Computed properties of HfTaO4 (C2/m)

HfTaO4 was derived from HfVO4 (C2/m) by replacing V by Ta.

How was it computed?
The geometry is from r2SCAN (VASP, 520 eV cutoff) under symmetry constraints. Values from the machine-learned potential PET-OMat-S follow a separate relaxation.

Computing times, on virtual CPUs of a shared AMD EPYC server
Method | k-points | One run
r2SCAN (VASP) | 9×9×6 | 3.8 min on 12 CPUs
PET-OMat-S | n/a | under 1 s on 1 CPU
One run is the wall time to compute the 12-atom cell from scratch, at fixed geometry with those k-points, plus any analysis of its bands, orbitals and charges, which differs between methods.

The density of states is a broadened average over interpolated bands, and can be 20% or more from the value at the Fermi level itself. A review of the runs doubts the band gap from r2SCAN (VASP), as a missing or small moment may come from starting with too little spin, or none.

Where are the atoms?
The crystal is monoclinic (C2/m). Its primitive cell in POSCAR format:
HfTaO4
1.0
6.7644 -0.0257 -0.0426
5.6044 3.788 -0.0426
-1.9791 -0.602 6.4263
O Ta Hf
8 2 2
Direct
0.0642 0.0642 0.8797
0.9358 0.9358 0.1203
0.1325 0.1325 0.5294
0.8675 0.8675 0.4706
0.2599 0.2599 0.1808
0.7401 0.7401 0.8192
0.3626 0.3626 0.7986
0.6374 0.6374 0.2014
0.2057 0.2057 0.8268
0.7943 0.7943 0.1732
0.0994 0.0994 0.2321
0.9006 0.9006 0.7679

What does the calculation predict?
Formation energy (eV/atom): r2SCAN gives −3.263
Volume per atom (Å³): r2SCAN gives 13.77, PET-OMat-S gives 14.05
Bulk modulus (GPa): PET-OMat-S gives 181
Density of states within 0.4 eV of E_F (states/eV per atom): r2SCAN gives 0.25

It has no band gap in r2SCAN, and the states at the Fermi level are mainly Ta d.

What is known of its stability?
At 0 K, PET-OMat-S finds no imaginary vibration at the zone centre.